Hg2SnSiAs4 (Aem2)

Hg2SnSiAs4 was built from Hg2SnSiAs4 (I-4) by rearranging the Si and Hg atoms into a pattern of space group Aem2.

We optimised the atoms and lattice with plane-wave PBEsol in VASP, keeping the symmetry. For comparison we relaxed it with the machine-learned potential PET-OMAD-S.

Computing times, on virtual CPUs of a shared Intel Xeon server
Method | k-points | One run
PBEsol (VASP) | 4×4×4 | 3.6 min on 2 CPUs
r2SCAN (VASP) | 4×4×4 | 6.2 min on 2 CPUs
HSE06 (VASP) | 3×3×2 | 9.4 min on 16 CPUs
PET-OMAD-S | n/a | under 1 s on 1 CPU
One run is the wall time to compute the 16-atom cell from scratch, at fixed geometry with those k-points, plus any analysis of its bands, orbitals and charges, which differs between methods.

The crystal is orthorhombic (Aem2). Its primitive cell in POSCAR format:
Hg2SnSiAs4
1.0
-2.9774 2.9774 5.9291
2.9774 -2.9774 5.9291
5.9436 5.9436 0
Si Hg As Sn
2 4 8 2
Direct
0.4891 0.9891 0.25
0.9891 0.4891 0.25
0.0097 0.5097 0.75
0.0018 0.0018 0.0152
0.5018 0.5018 0.4848
0.5097 0.0097 0.75
0.3823 0.882 0.013
0.8823 0.382 0.487
0.8505 0.8505 0.2488
0.386 0.386 0.7476
0.382 0.8823 0.487
0.882 0.3823 0.013
0.3505 0.3505 0.2512
0.886 0.886 0.7524
0.4987 0.4987 0.0113
0.9987 0.9987 0.4887

Si has 4 As at 2.36 to 2.49 Å; Sn has 4 As at 2.59 to 2.67 Å; Hg has 4 As at 2.58 to 2.68 Å.

Property | Method and value
Formation energy (eV/atom) | PBEsol gives 0.045, PET-OMAD-S gives 0.043
Volume per atom (Å³) | PBEsol gives 26.23, PET-OMAD-S gives 26.12
Bulk modulus (GPa) | PET-OMAD-S gives 56

It has no band gap in PBEsol.

At 0 K, PET-OMAD-S finds no imaginary vibration at the zone centre. In PBEsol another ordering, of space group C2, lies 40 meV/atom lower.